Hexagonal Cs2Rb6VO6 from first principles

The starting structure is that of Rb8SnO6 (P63cm), with Sn replaced by V, and the Rb on one of its sites replaced by Cs.

VASP relaxed the atoms and the lattice in PBE+U, with PBE PAW potentials (O, V_pv, Rb_sv, Cs_sv), a 520 eV cutoff, Gaussian smearing of 0.05 eV, U = 3.25 eV on V d and 4×4×2 k-points along the computed cell's own vectors. r2SCAN was run once at that geometry, with no U, from the same starting spins. The spins are collinear and spin–orbit coupling is left out, so no moment has an orbital part. An atom's moment is the part within a sphere round it, so the atoms' moments needn't add up to the cell's.

Computing times, on virtual CPUs of a shared Intel Xeon server
Method | k-points | Work | Runs | Total CPU time
PBE+U (VASP) | 4×4×2 | 1 cell of 30 atoms, relaxed | 20 | 26 h
r2SCAN (VASP) | 4×4×2 | 1 cell of 30 atoms, fixed geometry | 1 | 3.4 h
A total includes any relaxation, mostly from another method's geometry, and further runs for band edges, spin states, other properties or references, whose cells and meshes can differ.

The atoms moved far, or the cell changed much in shape, as it relaxed. So its bonds may not be those of the starting structure. In a metal, r2SCAN tends to overstate moments. The PBE+U formation energy is against the pure elements, each relaxed by the same method but with no U on V. It includes the fitted corrections of Wang et al. (2021) that the Materials Project uses: −0.687 eV for each O and −1.700 eV for each V. In a test on known compounds, such values lay typically 0.05 eV per atom from measured enthalpies, and over 0.18 in one case of ten. It doesn't show whether the crystal is stable against other compounds.

The crystal is hexagonal (P63cm). Its 30-atom cell in extended XYZ format, in Å:
30
Lattice="7.2958 0 0 -3.6479 6.3184 0 0 0 19.7984" pbc="T T T"
O 2.811 4.869 8.648
O 0.837 1.45 18.547
O 3.648 2.106 14.074
O 0 0 10.966
O 0 0 1.067
O 3.648 2.106 4.175
O 1.674 0 8.648
O -2.811 4.869 18.547
O 5.622 0 18.547
O 0 4.212 4.175
O 0 4.212 14.074
O -0.837 1.45 8.648
V 0 0 9.218
V 0 0 19.118
Rb 2.334 4.042 5.682
Rb 2.408 4.17 12.62
Rb 1.24 2.148 2.721
Rb 1.314 2.277 15.581
Rb 2.629 0 5.682
Rb 2.481 0 12.62
Rb 4.815 0 2.721
Rb -2.334 4.042 15.581
Rb 4.667 0 15.581
Rb -2.408 4.17 2.721
Rb -1.24 2.148 12.62
Rb -1.314 2.277 5.682
Cs 3.648 2.106 19.013
Cs 3.648 2.106 9.114
Cs 0 4.212 9.114
Cs 0 4.212 19.013

Spin moments in μB, in the same order of atoms:
PBE+U: 0.00 0.00 0.00 0.00 0.00 0.00 0.00 0.00 0.00 0.00 0.00 0.00 0.00 0.00 0.00 0.00 0.00 0.00 0.00 0.00 0.00 0.00 0.00 0.00 0.00 0.00 0.00 0.00 0.00 0.00
r2SCAN: 0.00 0.00 0.00 0.00 0.00 0.00 0.00 0.00 0.00 0.00 0.00 0.00 0.00 0.00 0.01 0.00 0.00 0.01 0.01 0.00 0.00 0.01 0.01 0.00 0.00 0.01 0.00 0.00 0.00 0.00

Property | Method and value
Net spin moment of the 30-atom cell | PBE+U gives 0.08 μB, r2SCAN gives 0.64 μB
Formation energy | PBE+U gives −1.615 eV/atom
Volume | PBE+U gives 30.42 Å³ per atom

In PBE+U the state given has no atom with a moment of 0.1 μB or more, and no gap or one of under 0.1 eV. Its spins started with sizes of 3 μB on V. The crystal was first relaxed from a start with parallel spins, and one other pattern of signs was then tried at that geometry. That ended with much the same moments as the first. An order that wasn't tried may lie lower. The relaxation kept the symmetry of the atoms and their starting spins. Any distortions of under 0.02 Å were then averaged out. r2SCAN reached another spin state than PBE+U did.